Computed properties of Ca3LaPb8 (P-4m2)

This crystal was derived from Ca3LaGe8 (P-4m2; itself made from Ca3LaSi8 by substitution) by replacing Ge by Pb.

Method
We optimised the atoms and lattice with plane-wave r2SCAN in VASP, keeping the symmetry. We then ran revTPSS (VASP) on the result. For comparison we relaxed it with PBE (VASP) and the machine-learned potential PET-OMat-S.

Computing times, on virtual CPUs of a shared server
Method | k-points | One run
r2SCAN (VASP) | 7×7×2 | not given
r2SCAN (GPAW) | 7×7×2 | 42 min on 8 CPUs
PBE (VASP) | 7×7×2 | not given
revTPSS (VASP) | 7×7×2 | not given
PET-OMat-S | n/a | under 1 s on 1 CPU
One run is the wall time to compute the 12-atom cell from scratch, at fixed geometry with those k-points, plus any analysis of its bands, orbitals and charges, which differs between methods.

The cell's proportions changed by 53% as it relaxed. A machine-learned potential finds that this structure, once disturbed, distorts and gains at least 94 meV per atom. The density of states is a broadened average over interpolated bands, and can be 20% or more from the value at the Fermi level itself.

Structure
data_Ca3LaPb8
_symmetry_space_group_name_H-M 'P-4m2'
_symmetry_Int_Tables_number 115
_cell_length_a 4.477
_cell_length_b 4.477
_cell_length_c 20.169
_cell_angle_alpha 90
_cell_angle_beta 90
_cell_angle_gamma 90
loop_
_atom_site_label
_atom_site_fract_x
_atom_site_fract_y
_atom_site_fract_z
Ca1 0 0 0.5
Ca2 0 0.5 0.2468
Pb1 0 0 0.0755
Pb2 0.5 0.5 0.424
Pb3 0.5 0 0.1736
Pb4 0.5 0 0.3262
La1 0.5 0.5 0

Stability
At 0 K, PET-OMat-S finds a vibration that is very soft or unstable.

Properties
Formation energy (eV/atom): r2SCAN gives −0.350, PBE gives −0.229, PET-OMat-S gives −0.223
Volume per atom (Å³): r2SCAN gives 33.68, PBE gives 34.43, PET-OMat-S gives 34.69
Density of states within 0.4 eV of E_F (states/eV per atom): r2SCAN gives 0.52, PBE gives 0.64, revTPSS gives 0.57

It has no band gap in r2SCAN.